Relaxed structures: Au5Zn2Al2

Films of Au5Zn2Al2 with (001) faces were cut to different thicknesses. Each has the bulk's composition, and bare surfaces. Indices refer to the conventional cell of the ordered crystal (C2/m). The in-plane lattice was held at the bulk's, and all atoms relaxed.

The (001) surface of Au5Zn2Al2 (C2/m), 5.2 Å film, relaxed in r2SCAN:
9
Lattice="6.9551 0.011 0 -1.3878 4.1578 0 0 0 17.2735" pbc="T T F"
Au 1.871 2.935 7.073
Al 3.794 1.266 7.339
Au 4.489 3.809 7.29
Zn -0.502 2.143 7.4
Au 1.396 0.466 8.637
Zn 1.905 2.947 9.873
Al 4.565 3.834 9.934
Au 3.869 1.292 9.984
Au -0.467 2.155 10.201

The (001) surface of Au5Zn2Al2 (C2/m), 5.2 Å film, relaxed in PBEsol:
9
Lattice="6.892 -0.0008 0 -1.3823 4.1412 0 0 0 17.2735" pbc="T T F"
Au 1.864 2.923 7.1
Al 3.774 1.26 7.346
Au 4.46 3.79 7.289
Zn -0.493 2.137 7.421
Au 1.382 0.461 8.637
Zn 1.875 2.927 9.852
Al 4.5 3.803 9.927
Au 3.815 1.273 9.984
Au -0.482 2.14 10.173

The (001) surface of Au5Zn2Al2 (C2/m), 15.5 Å film, relaxed in r2SCAN:
27
Lattice="6.9551 0.011 0 -1.3878 4.1578 0 0 0 27.6276" pbc="T T F"
Au 1.854 2.929 6.983
Au 4.482 3.807 7.164
Al 3.797 1.267 7.336
Zn -0.515 2.139 7.52
Au 1.405 0.469 8.509
Zn 1.868 2.934 9.693
Al 4.657 3.865 9.755
Au 3.874 1.293 9.968
Au -0.414 2.172 10.408
Au 3.171 3.369 11.995
Au 0.296 0.099 12.389
Al 5.085 1.697 12.639
Zn 0.878 2.604 12.841
Au 2.791 0.932 13.814
Zn 3.316 3.417 14.787
Al 0.498 0.166 14.989
Au 5.286 1.764 15.238
Au 1.024 2.652 15.632
Au 4.609 3.849 17.219
Au 1.709 0.57 17.66
Al -0.463 2.156 17.873
Zn 2.326 3.087 17.935
Au 4.177 1.394 19.118
Zn 4.709 3.882 20.107
Al 1.786 0.596 20.292
Au -0.287 2.215 20.464
Au 2.341 3.092 20.644

The (001) surface of Au5Zn2Al2 (C2/m), 15.5 Å film, relaxed in PBEsol:
27
Lattice="6.892 -0.0008 0 -1.3823 4.1412 0 0 0 27.6276" pbc="T T F"
Au 1.85 2.919 7.05
Au 4.459 3.79 7.195
Al 3.783 1.263 7.397
Zn -0.503 2.133 7.598
Au 1.407 0.47 8.561
Zn 1.861 2.922 9.724
Al 4.6 3.837 9.778
Au 3.832 1.279 10.039
Au -0.41 2.164 10.422
Au 3.144 3.351 12.029
Au 0.313 0.104 12.356
Al 5.055 1.687 12.667
Zn 0.862 2.589 12.854
Au 2.764 0.923 13.814
Zn 3.285 3.398 14.773
Al 0.473 0.158 14.96
Au 5.216 1.741 15.271
Au 1.003 2.636 15.599
Au 4.557 3.822 17.206
Au 1.697 0.567 17.589
Al -0.454 2.15 17.85
Zn 2.285 3.064 17.904
Au 4.122 1.376 19.066
Zn 4.649 3.853 20.03
Al 1.746 0.583 20.231
Au -0.313 2.197 20.432
Au 2.296 3.068 20.578

The (001) surface of Au5Zn2Al2 (C2/m), 20.7 Å film, relaxed in r2SCAN:
36
Lattice="6.9551 0.011 0 -1.3878 4.1578 0 0 0 32.8047" pbc="T T F"
Au 1.804 2.913 6.98
Au 4.428 3.789 7.143
Al 3.753 1.253 7.316
Zn -0.57 2.12 7.497
Au 1.351 0.451 8.496
Zn 1.84 2.925 9.664
Al 4.614 3.851 9.74
Au 3.842 1.283 9.945
Au -0.44 2.164 10.388
Au 3.124 3.353 11.974
Au 0.269 0.09 12.351
Al 5.06 1.689 12.611
Zn 0.836 2.59 12.862
Au 2.779 0.927 13.798
Zn 3.316 3.417 14.724
Al 0.497 0.166 14.957
Au 5.292 1.767 15.212
Au 1.041 2.658 15.653
Au 4.55 3.829 17.151
Au 1.686 0.563 17.592
Al -0.474 2.152 17.848
Zn 2.275 3.07 18.081
Au 4.199 1.402 19.006
Zn 4.754 3.897 19.943
Al 1.918 0.64 20.194
Au -0.246 2.228 20.454
Au 2.466 3.134 20.831
Au 0.463 0.155 22.416
Au 3.136 1.047 22.859
Al 0.976 2.636 23.065
Zn 3.75 3.562 23.141
Au 5.627 1.878 24.308
Zn 0.593 0.198 25.308
Al 3.225 1.077 25.489
Au 1.162 2.698 25.661
Au 3.786 3.574 25.824

The (001) surface of Au5Zn2Al2 (C2/m), 20.7 Å film, relaxed in PBEsol:
36
Lattice="6.892 -0.0008 0 -1.3823 4.1412 0 0 0 32.8047" pbc="T T F"
Au 1.802 2.903 7.056
Au 4.407 3.772 7.195
Al 3.738 1.248 7.392
Zn -0.555 2.116 7.589
Au 1.356 0.453 8.566
Zn 1.838 2.915 9.711
Al 4.559 3.823 9.782
Au 3.803 1.269 10.032
Au -0.432 2.157 10.412
Au 3.097 3.335 12.027
Au 0.293 0.098 12.331
Al 5.033 1.68 12.645
Zn 0.821 2.575 12.902
Au 2.759 0.921 13.82
Zn 3.284 3.397 14.744
Al 0.478 0.16 14.94
Au 5.23 1.746 15.252
Au 1.019 2.641 15.65
Au 4.509 3.806 17.155
Au 1.681 0.561 17.553
Al -0.46 2.148 17.865
Zn 2.245 3.051 18.061
Au 4.152 1.386 18.985
Zn 4.707 3.873 19.902
Al 1.878 0.627 20.159
Au -0.274 2.21 20.473
Au 2.431 3.113 20.778
Au 0.45 0.15 22.392
Au 3.108 1.037 22.773
Al 0.969 2.625 23.023
Zn 3.691 3.533 23.094
Au 5.555 1.854 24.239
Zn 0.574 0.192 25.216
Al 3.173 1.059 25.413
Au 1.121 2.676 25.61
Au 3.727 3.545 25.749
